Crystal record: Ti2Pt (I4/mmm)

Ti2Pt was derived from Ti2Pd (I4/mmm) by replacing Pd by Pt.

Structure relaxed by PBEsol in the program VASP. Relaxed separately: the hybrid HSE06 (VASP) and the machine-learned potential PET-OMAD-S.

Computing times, on virtual CPUs of a shared Intel Xeon server
Method | k-points | One run
PBEsol (VASP) | 13×13×13 | not given
r2SCAN (VASP) | 13×13×13 | not given
rMS-RPBEl (VASP) | 13×13×13 | not given
HSE06 (VASP) | 10×10×10 | not given
PET-OMAD-S | n/a | under 1 s on 1 CPU
PBEsol+DMFT (w2dynamics) | 18×18×18 | 7.4 min on 8 CPUs
One run is the wall time to compute the 3-atom cell from scratch, at fixed geometry with those k-points, plus any analysis of its bands, orbitals and charges, which differs between methods. HSE06 (VASP) takes its exact exchange from every second k-point along each axis. DMFT's k-points and times are for primitive cells, which can have fewer atoms, and one run covers its bands and all the iterations of its loop.

The thermal expansion is from quasi-harmonic theory to first order, for the perfect crystal. Against 74 measured crystals, r2SCAN's mean coefficient was typically 10% off, and one time in ten 30% or more. PBEsol's was no worse, at 9% and 21%. The phonons were computed in supercells, with k-meshes of their own and a smearing of 0.3 eV. The learned potential's expansion is only a rough guide: typically 10% off PBEsol's, and at times a third or more. A metal's electrons add a small part, which the learned potential leaves out. The heat capacity is that of harmonic phonons and any free electrons at the static lattice, with the work of expansion. Against 65 measured crystals, the heat capacity in r2SCAN or PBEsol was typically 1.5% off, and one time in ten 5% or more. HSE06 tends to make a metal's bands too wide and its moments too large, so a GGA is often nearer to measurement.

Property | PBEsol | HSE06 | PET-OMAD-S
Formation energy (eV/atom) | −0.718 | −0.794 | −0.721
Volume per atom (Å³) | 15.48 | 15.70 | 15.40
Mean linear thermal expansion coefficient at 300 K (10⁻⁶/K) | 9.37 | n/a | 11.72
Heat capacity at constant pressure at 300 K (J/(K·mol of atoms)) | 23.9 | n/a | 23.7

It has no band gap in PBEsol, and the states at the Fermi level are mainly Ti d. It has none in HSE06 either. The force field EAM disagrees on the volume per atom, giving 16.93 Å³. Dynamical mean-field theory (PBEsol+DMFT in w2dynamics; U = 3.7 eV and J = 0.57 eV on Ti d) describes the paramagnet at 600 K. Such results depend on U and J. The paramagnet is a Fermi liquid. It has a mass enhancement of 1.1 and no large unscreened d moment.

At 0 K, PBEsol finds no imaginary vibration at the zone centre.

The crystal is tetragonal (I4/mmm). Its primitive cell in fractional coordinates:
a, b, c = 3.132, 3.132, 5.227 Å; α, β, γ = 107.43°, 72.57°, 90°
Ti 0.3359 0.6641 0.3282
Ti 0.6641 0.3359 0.6718
Pt 0 0 0